Relaxed structures: ScGaN2

Biaxial strain was applied to ScGaN2 in the (11-20) plane. Positive strain is tensile. The atoms and the rest of the lattice relaxed, so that the only stress is the imposed one.

ScGaN2 (P3m1), relaxed in PBE (VASP):
{"group": "P3m1", "cell": {"a": 3.391, "c": 5.313}, "sites": [["Ga", "1c", "2/3", "1/3", 0.9996], ["N", "1a", 0, 0, 0.893], ["N", "1c", "2/3", "1/3", 0.3697], ["Sc", "1a", 0, 0, 0.4877]]}

ScGaN2 (P3m1), relaxed in LAK (VASP):
{"group": "P3m1", "cell": {"a": 3.401, "c": 5.336}, "sites": [["Ga", "1c", "2/3", "1/3", 0.9993], ["N", "1a", 0, 0, 0.8948], ["N", "1c", "2/3", "1/3", 0.3677], ["Sc", "1a", 0, 0, 0.4882]]}

ScGaN2 (P3m1), relaxed in BLYP (SIESTA):
{"group": "P3m1", "cell": {"a": 3.426, "c": 5.411}, "sites": [["Ga", "1c", "2/3", "1/3", 0.0012], ["N", "1a", 0, 0, 0.8892], ["N", "1c", "2/3", "1/3", 0.3707], ["Sc", "1a", 0, 0, 0.4889]]}

ScGaN2 (P3m1), -2% biaxial strain in the (11-20) plane, relaxed in PBE (VASP):
{"group": "Cm", "cell": {"a": 5.756, "b": 3.457, "c": 5.207, "beta": 90.0}, "sites": [["Ga", "2a", 0.166, 0.5, 0.9973], ["N", "2a", 0.0027, 0, 0.8955], ["N", "2a", 0.1627, 0.5, 0.3723], ["Sc", "2a", 0.002, 0, 0.4849]]}

ScGaN2 (P3m1), -2% biaxial strain in the (11-20) plane, relaxed in BLYP (SIESTA):
{"group": "Cm", "cell": {"a": 5.816, "b": 3.487, "c": 5.303, "beta": 90.0}, "sites": [["Ga", "2a", 0.1662, 0.5, 0.9992], ["N", "2a", 0.0022, 0, 0.8914], ["N", "2a", 0.1631, 0.5, 0.3728], ["Sc", "2a", 0.0018, 0, 0.4866]]}

ScGaN2 (P3m1), -1% biaxial strain in the (11-20) plane, relaxed in PBE (VASP):
{"group": "Cm", "cell": {"a": 5.815, "b": 3.422, "c": 5.26, "beta": 90.0}, "sites": [["Ga", "2a", 0.1663, 0.5, 0.9985], ["N", "2a", 0.0012, 0, 0.8942], ["N", "2a", 0.1648, 0.5, 0.3709], ["Sc", "2a", 0.0009, 0, 0.4864]]}

ScGaN2 (P3m1), -1% biaxial strain in the (11-20) plane, relaxed in BLYP (SIESTA):
{"group": "Cm", "cell": {"a": 5.875, "b": 3.456, "c": 5.357, "beta": 90.0}, "sites": [["Ga", "2a", 0.1664, 0.5, 0.0003], ["N", "2a", 0.001, 0, 0.8902], ["N", "2a", 0.165, 0.5, 0.3717], ["Sc", "2a", 0.0009, 0, 0.4878]]}

ScGaN2 (P3m1), +1% biaxial strain in the (11-20) plane, relaxed in PBE (VASP):
{"group": "Cm", "cell": {"a": 5.932, "b": 3.363, "c": 5.366, "beta": 90.0}, "sites": [["Ga", "2a", 0.3331, 0, 0.9994], ["N", "2a", 0.0009, 0, 0.1081], ["N", "2a", 0.3318, 0, 0.6313], ["Sc", "2a", 0.0008, 0, 0.5112]]}

ScGaN2 (P3m1), +1% biaxial strain in the (11-20) plane, relaxed in BLYP (SIESTA):
{"group": "Cm", "cell": {"a": 5.994, "b": 3.402, "c": 5.465, "beta": 90.0}, "sites": [["Ga", "2a", 0.3333, 0, 0.9981], ["N", "2a", 0.0007, 0, 0.1118], ["N", "2a", 0.3319, 0, 0.63], ["Sc", "2a", 0.0007, 0, 0.5101]]}

ScGaN2 (P3m1), +2% biaxial strain in the (11-20) plane, relaxed in PBE (VASP):
{"group": "Cm", "cell": {"a": 5.991, "b": 3.338, "c": 5.419, "beta": 90.0}, "sites": [["Ga", "2a", 0.333, 0, 0.9985], ["N", "2a", 0.0016, 0, 0.1091], ["N", "2a", 0.3305, 0, 0.6321], ["Sc", "2a", 0.0015, 0, 0.5104]]}

ScGaN2 (P3m1), +2% biaxial strain in the (11-20) plane, relaxed in LAK (VASP):
{"group": "Cm", "cell": {"a": 6.009, "b": 3.347, "c": 5.441, "beta": 90.0}, "sites": [["Ga", "2a", 0.333, 0, 0.9988], ["N", "2a", 0.0012, 0, 0.1071], ["N", "2a", 0.3305, 0, 0.634], ["Sc", "2a", 0.0019, 0, 0.5102]]}

ScGaN2 (P3m1), +2% biaxial strain in the (11-20) plane, relaxed in BLYP (SIESTA):
{"group": "Cm", "cell": {"a": 6.053, "b": 3.379, "c": 5.519, "beta": 90.0}, "sites": [["Ga", "2a", 0.3332, 0, 0.9972], ["N", "2a", 0.0011, 0, 0.1126], ["N", "2a", 0.3309, 0, 0.6306], ["Sc", "2a", 0.0015, 0, 0.5096]]}

ScGaN2 (P3m1), +2% biaxial strain in the (11-20) plane, other dimensions held, relaxed in PBE (VASP):
{"group": "Cm", "cell": {"a": 5.991, "b": 3.391, "c": 5.419, "beta": 90.0}, "sites": [["Ga", "2a", 0.3333, 0, 0.9985], ["N", "2a", 0.0008, 0, 0.1089], ["N", "2a", 0.3317, 0, 0.631], ["Sc", "2a", 0.0008, 0, 0.5116]]}

ScGaN2 (P3m1), +2% biaxial strain in the (11-20) plane, other dimensions held, relaxed in BLYP (SIESTA):
{"group": "Cm", "cell": {"a": 6.053, "b": 3.426, "c": 5.519, "beta": 90.0}, "sites": [["Ga", "2a", 0.3333, 0, 0.9973], ["N", "2a", 0.0005, 0, 0.1126], ["N", "2a", 0.3319, 0, 0.6297], ["Sc", "2a", 0.0009, 0, 0.5105]]}
